HfTiSn2O8 (I-42m)

HfTiSn2O8 was modelled from HfZrO4 (P-4m2; itself made from HfO2 by substitution) by replacing 50% of the Hf by Ti in an ordered pattern, then replacing Zr by Sn.

We optimised the atoms and lattice with plane-wave PBEsol in GPAW, keeping the symmetry. We then ran the hybrid HSEsol (VASP) on the result. For comparison we relaxed it with the machine-learned potential MACE-MPA-0.

Computing times, on virtual CPUs of a shared server
Method | k-points | One run
PBEsol (GPAW) | 5×5×5 | 2.4 min on 6 CPUs
mBJ (VASP) | 5×5×5 | not given
HSEsol (VASP) | 3×3×3 | not given
MACE-MPA-0 | n/a | under 1 s on 1 CPU
One run is the wall time to compute the 12-atom cell from scratch, at fixed geometry with those k-points, plus any analysis of its bands, orbitals and charges, which differs between methods.

A machine-learned potential finds that this structure, once disturbed, distorts and gains at least 23 meV per atom.

data_HfTiSn2O8
_symmetry_space_group_name_H-M 'I-42m'
_symmetry_Int_Tables_number 121
_cell_length_a 4.971
_cell_length_b 4.971
_cell_length_c 10.621
_cell_angle_alpha 90
_cell_angle_beta 90
_cell_angle_gamma 90
loop_
_atom_site_label
_atom_site_fract_x
_atom_site_fract_y
_atom_site_fract_z
O1 0.2136 0.2136 0.3407
O2 0.229 0.229 0.0867
Sn1 0 0.5 0.25
Ti1 0 0 0
Hf1 0 0 0.5

At 0 K, MACE-MPA-0 finds it unstable, with imaginary vibration at the zone centre (down to 105i cm⁻¹).

Property | Method and value
Band gap (eV) | PBEsol gives 2.36, HSEsol gives 3.75
Formation energy (eV/atom) | PBEsol gives −2.472, MACE-MPA-0 gives −2.534
Volume per atom (Å³) | PBEsol gives 10.94, MACE-MPA-0 gives 11.38
Harmonic-mean electron mass (m_e) | PBEsol gives 0.473

In PBEsol the gap is indirect; the valence edge is mainly O p; the conduction edge is mainly Sn s, O p and O s. mBJ in the program VASP disagrees on the harmonic-mean electron mass, giving 0.629 m_e.